Trigonal CuNbO3 from first principles

CuNbO3 was modelled from LiNbO3 (R-3c) by replacing Li by Cu.

Structure relaxed by PBE in the program VASP. Relaxed separately: the machine-learned potential SevenNet-0.

Computing times, on virtual CPUs of a shared server
Method | k-points | One run
PBE (VASP) | 6×6×6 | 2.9 min on 1 CPU
SevenNet-0 | n/a | under 1 s on 1 CPU
One run is the wall time to compute the 10-atom cell from scratch, at fixed geometry with those k-points, plus any analysis of its bands, orbitals and charges, which differs between methods.

A machine-learned potential finds that this structure, once disturbed, distorts and gains at least 5 meV per atom.

Band gap (eV): PBE gives 0.33
Formation energy (eV/atom): PBE gives −1.915, SevenNet-0 gives −1.837
Volume per atom (Å³): PBE gives 11.28, SevenNet-0 gives 11.46
Bulk modulus (GPa): SevenNet-0 gives 202
Harmonic-mean electron mass (m_e): PBE gives 0.528

In PBE the gap is nearly direct; the valence edge is mainly Cu d; the conduction edge is mainly Nb d.

At 0 K, PBE finds it unstable, with imaginary vibration at the zone centre (down to 137i cm⁻¹).

The crystal is trigonal (R-3c). Its primitive cell in extended XYZ format, in Å:
10
Lattice="2.6056 1.5044 4.7964 -2.6056 1.5044 4.7964 0 -3.0087 4.7964" pbc="T T T"
Cu 0 0 10.792
Cu 0 0 3.597
O -0.612 1.504 8.394
O 1.609 -0.222 8.394
O 0.612 -1.504 5.996
O 0.997 1.282 5.996
O -1.609 0.222 5.996
O -0.997 -1.282 8.394
Nb 0 0 0
Nb 0 0 7.195

Nb has 6 O at 2.02 Å; Cu has 3 O at 1.99 Å.